Relaxed structures: Rb3NiF7

In Rb3NiF7, one F atom in 28 (6-fold site) was replaced by O or S. All runs used one cell of 44 atoms, in which the atoms and the lattice relaxed.

Rb3NiF7 (P4/mbm), relaxed in r2SCAN+rVV10:
{"group": "P4/mbm", "cell": {"a": 7.826, "c": 5.808}, "sites": [["F", "2b", 0, 0, 0.5], ["F", "4g", 0.1604, 0.6604, 0], ["F", "8k", 0.1127, 0.3873, 0.2179], ["Ni", "2d", 0, 0.5, 0], ["Rb", "2a", 0, 0, 0], ["Rb", "4h", 0.1881, 0.6881, 0.5]]}

Rb3NiF7 (P4/mbm), relaxed in r2SCAN50:
{"group": "P4/mbm", "cell": {"a": 7.867, "c": 5.781}, "sites": [["F", "2b", 0, 0, 0.5], ["F", "4g", 0.1554, 0.6554, 0], ["F", "8k", 0.1091, 0.3909, 0.2135], ["Ni", "2d", 0, 0.5, 0], ["Rb", "2a", 0, 0, 0], ["Rb", "4h", 0.1907, 0.6907, 0.5]]}

Rb3NiF7 (P4/mbm), relaxed in HSE06:
{"group": "P4/mbm", "cell": {"a": 8.072, "c": 5.884}, "sites": [["F", "2b", 0, 0, 0.5], ["F", "4g", 0.1548, 0.6548, 0], ["F", "8k", 0.1085, 0.3915, 0.2146], ["Ni", "2d", 0, 0.5, 0], ["Rb", "2a", 0, 0, 0], ["Rb", "4h", 0.1914, 0.6914, 0.5]]}

O substituting for F (6-fold site) in Rb3NiF7 (P4/mbm), 1 in 28, spin-polarized, relaxed in r2SCAN:
{"group": "I4/m", "cell": {"a": 11.226, "c": 11.705}, "sites": [["F", "2a", 0, 0, 0], ["F", "4c", 0, 0.5, 0], ["F", "16i", 0.0918, 0.7442, 0.2487], ["F", "16i", 0.1368, 0.2465, 0.1427], ["F", "16i", 0.1398, 0.2437, 0.3611], ["Ni", "8f", 0.25, 0.25, 0.25], ["O", "2b", 0, 0, 0.5], ["Rb", "4d", 0, 0.5, 0.25], ["Rb", "4e", 0, 0, 0.2378], ["Rb", "8h", 0.0633, 0.738, 0.5], ["Rb", "8h", 0.0636, 0.7497, 0]]}

O substituting for F (6-fold site) in Rb3NiF7 (P4/mbm), 1 in 28, spin-polarized, relaxed in PBEsol:
{"group": "I4/m", "cell": {"a": 11.244, "c": 11.653}, "sites": [["F", "2a", 0, 0, 0], ["F", "4c", 0, 0.5, 0], ["F", "16i", 0.0915, 0.7437, 0.2486], ["F", "16i", 0.1373, 0.2462, 0.1416], ["F", "16i", 0.1399, 0.2435, 0.3615], ["Ni", "8f", 0.25, 0.25, 0.25], ["O", "2b", 0, 0, 0.5], ["Rb", "4d", 0, 0.5, 0.25], ["Rb", "4e", 0, 0, 0.2405], ["Rb", "8h", 0.0622, 0.7402, 0.5], ["Rb", "8h", 0.063, 0.7497, 0]]}

O substituting for F (6-fold site) in Rb3NiF7 (P4/mbm), 1 in 28, spin-polarized, relaxed in r2SCAN+rVV10 (doubtful):
{"group": "I4/m", "cell": {"a": 11.086, "c": 11.634}, "sites": [["F", "2a", 0, 0, 0], ["F", "4c", 0, 0.5, 0], ["F", "16i", 0.0899, 0.7468, 0.2496], ["F", "16i", 0.1355, 0.2477, 0.1416], ["F", "16i", 0.1381, 0.2465, 0.3612], ["Ni", "8f", 0.25, 0.25, 0.25], ["O", "2b", 0, 0, 0.5], ["Rb", "4d", 0, 0.5, 0.25], ["Rb", "4e", 0, 0, 0.2377], ["Rb", "8h", 0.064, 0.7396, 0.5], ["Rb", "8h", 0.0642, 0.7498, 0]]}

S substituting for F (6-fold site) in Rb3NiF7 (P4/mbm), 1 in 28, spin-polarized, relaxed in r2SCAN:
{"group": "I4/m", "cell": {"a": 11.33, "c": 11.781}, "sites": [["F", "2a", 0, 0, 0], ["F", "4c", 0, 0.5, 0], ["F", "16i", 0.0934, 0.7395, 0.2491], ["F", "16i", 0.1359, 0.2422, 0.1446], ["F", "16i", 0.1425, 0.2413, 0.3626], ["Ni", "8f", 0.25, 0.25, 0.25], ["Rb", "4d", 0, 0.5, 0.25], ["Rb", "4e", 0, 0, 0.2249], ["Rb", "8h", 0.0658, 0.7488, 0], ["Rb", "8h", 0.0677, 0.7256, 0.5], ["S", "2b", 0, 0, 0.5]]}

S substituting for F (6-fold site) in Rb3NiF7 (P4/mbm), 1 in 28, spin-polarized, relaxed in PBEsol:
{"group": "I4/m", "cell": {"a": 11.352, "c": 11.726}, "sites": [["F", "2a", 0, 0, 0], ["F", "4c", 0, 0.5, 0], ["F", "16i", 0.0935, 0.7351, 0.2473], ["F", "16i", 0.1368, 0.2404, 0.1433], ["F", "16i", 0.1426, 0.2367, 0.3627], ["Ni", "8f", 0.25, 0.25, 0.25], ["Rb", "4d", 0, 0.5, 0.25], ["Rb", "4e", 0, 0, 0.2262], ["Rb", "8h", 0.0659, 0.7481, 0], ["Rb", "8h", 0.0664, 0.7267, 0.5], ["S", "2b", 0, 0, 0.5]]}

S substituting for F (6-fold site) in Rb3NiF7 (P4/mbm), 1 in 28, spin-polarized, relaxed in r2SCAN+rVV10:
{"group": "I4/m", "cell": {"a": 11.185, "c": 11.704}, "sites": [["F", "2a", 0, 0, 0], ["F", "4c", 0, 0.5, 0], ["F", "16i", 0.0913, 0.7411, 0.2494], ["F", "16i", 0.1343, 0.243, 0.1439], ["F", "16i", 0.1407, 0.2423, 0.3633], ["Ni", "8f", 0.25, 0.25, 0.25], ["Rb", "4d", 0, 0.5, 0.25], ["Rb", "4e", 0, 0, 0.225], ["Rb", "8h", 0.0662, 0.7492, 0], ["Rb", "8h", 0.0682, 0.7257, 0.5], ["S", "2b", 0, 0, 0.5]]}
